Relaxed structures: HgZnS2

In HgZnS2, one Hg atom in 9 (site 2 of 3) was replaced by Al, In or Sb. All runs used one cell of 36 atoms, in which the atoms and the lattice relaxed.

Al substituting for Hg (site 2 of 3) in HgZnS2 (P3m1), 1 in 9, spin-polarized, relaxed in PBE (VASP):
{"group": "P31m", "cell": {"a": 6.966, "c": 19.987}, "sites": [["Al", "1a", 0, 0, 0.1813], ["Hg", "1a", 0, 0, 0.8097], ["Hg", "2b", "1/3", "2/3", 0.1826], ["Hg", "2b", "1/3", "2/3", 0.8297], ["Hg", "3c", 0, 0.6827, 0.0032], ["S", "1a", 0, 0, 0.2987], ["S", "1a", 0, 0, 0.6184], ["S", "1a", 0, 0, 0.9422], ["S", "2b", "1/3", "2/3", 0.3122], ["S", "2b", "1/3", "2/3", 0.6154], ["S", "2b", "1/3", "2/3", 0.9572], ["S", "3c", 0, 0.6557, 0.7701], ["S", "3c", 0, 0.6705, 0.462], ["S", "3c", 0, 0.6999, 0.137], ["Zn", "1a", 0, 0, 0.501], ["Zn", "2b", "1/3", "2/3", 0.4979], ["Zn", "3c", 0, 0.6633, 0.6527], ["Zn", "3c", 0, 0.6652, 0.3446]]}

In substituting for Hg (site 2 of 3) in HgZnS2 (P3m1), 1 in 9, spin-polarized, relaxed in PBE (VASP):
{"group": "P31m", "cell": {"a": 6.977, "c": 20.223}, "sites": [["Hg", "1a", 0, 0, 0.8178], ["Hg", "2b", "1/3", "2/3", 0.1865], ["Hg", "2b", "1/3", "2/3", 0.8235], ["Hg", "3c", 0, 0.6715, 0], ["In", "1a", 0, 0, 0.1807], ["S", "1a", 0, 0, 0.3088], ["S", "1a", 0, 0, 0.6177], ["S", "1a", 0, 0, 0.9454], ["S", "2b", "1/3", "2/3", 0.3137], ["S", "2b", "1/3", "2/3", 0.6167], ["S", "2b", "1/3", "2/3", 0.9497], ["S", "3c", 0, 0.6633, 0.7687], ["S", "3c", 0, 0.6681, 0.4646], ["S", "3c", 0, 0.6721, 0.1307], ["Zn", "1a", 0, 0, 0.5018], ["Zn", "2b", "1/3", "2/3", 0.5007], ["Zn", "3c", 0, 0.6649, 0.3486], ["Zn", "3c", 0, 0.6657, 0.6529]]}

Sb substituting for Hg (site 2 of 3) in HgZnS2 (P3m1), 1 in 9, spin-polarized, relaxed in PBE (VASP):
36
Lattice="6.004 -3.4554 0.0317 6.0134 3.4719 0.0635 0.1621 0.0936 20.399" pbc="T T T"
Hg 7.913 2.264 0.501
S 5.996 -1.272 2.435
S 9.895 -1.083 2.467
S 7.659 2.118 2.984
Sb 5.419 0.825 3.772
Hg 2 1.127 3.833
Hg 9.985 1.184 3.896
S 4.202 -2.201 6.412
S 8.194 -2.172 6.444
S 6.241 1.299 6.551
Zn 2.197 -1.036 7.169
Zn 6.202 -1.001 7.201
Zn 4.229 2.415 7.201
S 2.179 -1.046 9.535
S 6.167 -1.061 9.557
S 10.164 -1.041 9.589
Zn 4.163 -2.212 10.272
Zn 8.166 -2.2 10.304
Zn 6.167 1.256 10.276
S 4.148 -2.226 12.63
S 6.142 1.242 12.65
S 8.146 -2.207 12.661
Zn 2.132 -1.073 13.292
Zn 6.137 -1.068 13.379
Zn 10.143 -1.063 13.411
S 6.119 -1.1 15.742
S 8.135 2.393 15.7
S 10.106 -1.062 15.774
Hg 6.133 1.236 16.743
Hg 2.114 1.183 16.797
Hg 10.091 1.255 16.86
S 6.254 1.306 19.324
S 2.111 1.051 19.359
S 9.975 1.318 19.422
Hg 6.104 -1.07 20.117
Hg 4.121 2.365 20.117
